Relaxed structures: Mg3ScGaO6

Shear strain was applied to Mg3ScGaO6 between [1-100] and [0001]. The strain is the decrease of the right angle between them, in hundredths of a radian. Indices refer to the conventional cell of the ordered crystal (R3m). Only the atoms relaxed in the strained cells.

Mg3ScGaO6 (R3m), +0.75% shear strain between [1-100] and [0001], relaxed in PBEsol (VASP):
{"group": "Cm", "cell": {"a": 5.699, "b": 3.29, "c": 13.615, "beta": 97.59}, "sites": [["Ga", "2a", 0.137, 0, 0.4102], ["Mg", "2a", 0.2436, 0.5, 0.2248], ["Mg", "2a", 0.2602, 0, 0.7842], ["Mg", "2a", 0.3631, 0.5, 0.5939], ["O", "2a", 0.0902, 0, 0.2663], ["O", "2a", 0.184, 0, 0.5551], ["O", "2a", 0.1925, 0.5, 0.0799], ["O", "2a", 0.3041, 0.5, 0.4116], ["O", "2a", 0.3112, 0, 0.93], ["O", "2a", 0.4127, 0.5, 0.7399], ["Sc", "2a", 0.0016, 0, 0.0041]]}

Mg3ScGaO6 (R3m), +1.5% shear strain between [1-100] and [0001], relaxed in PBEsol (VASP):
{"group": "Cm", "cell": {"a": 5.699, "b": 3.29, "c": 13.602, "beta": 97.17}, "sites": [["Ga", "2a", 0.1372, 0, 0.4102], ["Mg", "2a", 0.2456, 0.5, 0.2248], ["Mg", "2a", 0.2588, 0, 0.7842], ["Mg", "2a", 0.3616, 0.5, 0.5939], ["O", "2a", 0.0918, 0, 0.2663], ["O", "2a", 0.183, 0, 0.5551], ["O", "2a", 0.1917, 0.5, 0.0799], ["O", "2a", 0.3043, 0.5, 0.4116], ["O", "2a", 0.3123, 0, 0.93], ["O", "2a", 0.412, 0.5, 0.7399], ["Sc", "2a", 0.0017, 0, 0.0041]]}

Mg3ScGaO6 (R3m), +2.25% shear strain between [1-100] and [0001], relaxed in PBEsol (VASP):
{"group": "Cm", "cell": {"a": 5.699, "b": 3.29, "c": 13.588, "beta": 96.75}, "sites": [["Ga", "2a", 0.1376, 0, 0.4102], ["Mg", "2a", 0.2478, 0.5, 0.2248], ["Mg", "2a", 0.2574, 0, 0.7842], ["Mg", "2a", 0.3601, 0.5, 0.5939], ["O", "2a", 0.0934, 0, 0.2663], ["O", "2a", 0.182, 0, 0.5551], ["O", "2a", 0.1907, 0.5, 0.08], ["O", "2a", 0.3047, 0.5, 0.4116], ["O", "2a", 0.3133, 0, 0.93], ["O", "2a", 0.4111, 0.5, 0.7399], ["Sc", "2a", 0.0017, 0, 0.0041]]}
